Relaxed structures: PdCuAsO

Films of PdCuAsO with (100) faces were cut to different thicknesses. Each has the bulk's composition, and bare surfaces. Indices refer to the conventional cell of the ordered crystal (P4/nmm). The in-plane lattice was held at the bulk's, and all atoms relaxed.

The (100) surface of PdCuAsO (P4/nmm), 3.9 Å film, relaxed in r2SCAN (VASP):
8
Lattice="3.9169 0 0 0 8.6071 0 0 0 14.9427" pbc="T T F"
As 1.958 1.19 6.203
Pd 0 8.485 6.513
Cu 1.958 3.299 7.175
O 0 3.487 7.225
O 1.958 5.12 7.718
Cu 0 5.308 7.768
Pd 1.958 0.122 8.429
As 0 7.417 8.74

The (100) surface of PdCuAsO (P4/nmm), 3.9 Å film, relaxed in PBEsol (VASP):
8
Lattice="3.8853 0 0 0 8.6132 0 0 0 14.9427" pbc="T T F"
As 1.943 1.212 6.206
Pd 0 8.52 6.53
Cu 1.943 3.301 7.175
O 0 3.511 7.17
O 1.943 5.102 7.773
Cu 0 5.312 7.768
Pd 1.943 0.094 8.412
As 0 7.401 8.736

The (100) surface of PdCuAsO (P4/nmm), 5.8 Å film, relaxed in r2SCAN (VASP):
12
Lattice="3.9169 0 0 0 8.6071 0 0 0 16.8854" pbc="T T F"
As 1.958 1.455 6.209
Pd 0 0.146 6.51
O 0 4.113 6.639
Cu 1.958 3.734 6.669
Pd 1.958 0.219 8.443
Cu 0 4.54 8.443
O 1.958 4.672 8.443
As 0 7.295 8.443
Cu 1.958 3.734 10.216
O 0 4.113 10.246
Pd 0 0.146 10.376
As 1.958 1.455 10.677

The (100) surface of PdCuAsO (P4/nmm), 5.8 Å film, relaxed in PBEsol (VASP):
12
Lattice="3.8853 0 0 0 8.6132 0 0 0 16.8854" pbc="T T F"
As 1.943 1.461 6.264
Pd 0 0.134 6.536
O 0 4.119 6.644
Cu 1.943 3.737 6.697
Pd 1.943 0.173 8.443
Cu 0 4.585 8.443
O 1.943 4.741 8.443
As 0 7.245 8.443
Cu 1.943 3.737 10.189
O 0 4.119 10.242
Pd 0 0.134 10.349
As 1.943 1.461 10.621

The (100) surface of PdCuAsO (P4/nmm), 7.8 Å film, relaxed in r2SCAN (VASP):
16
Lattice="3.9169 0 0 0 8.6071 0 0 0 18.8281" pbc="T T F"
As 1.958 0.681 5.699
Pd 0 8.143 6.382
Cu 1.958 2.572 7.045
O 0 2.826 7.061
Pd 1.958 8.563 8.33
O 1.958 3.962 8.534
Cu 0 3.893 8.552
As 0 7.129 8.568
As 1.958 1.478 10.261
O 0 4.645 10.294
Cu 1.958 4.714 10.276
Pd 0 0.044 10.498
O 1.958 5.781 11.767
Cu 0 6.036 11.783
Pd 1.958 0.464 12.446
As 0 7.926 13.129

The (100) surface of PdCuAsO (P4/nmm), 7.8 Å film, relaxed in PBEsol (VASP):
16
Lattice="3.8853 0 0 0 8.6132 0 0 0 18.8281" pbc="T T F"
As 1.943 0.536 5.812
Pd 0 7.971 6.485
Cu 1.943 2.458 7.108
O 0 2.775 7.07
Pd 1.943 8.47 8.369
Cu 0 3.903 8.518
O 1.943 3.921 8.575
As 0 7.025 8.718
As 1.943 1.589 10.11
O 0 4.692 10.253
Cu 1.943 4.71 10.31
Pd 0 0.143 10.459
Cu 0 6.156 11.72
O 1.943 5.838 11.759
Pd 1.943 0.642 12.343
As 0 8.077 13.016
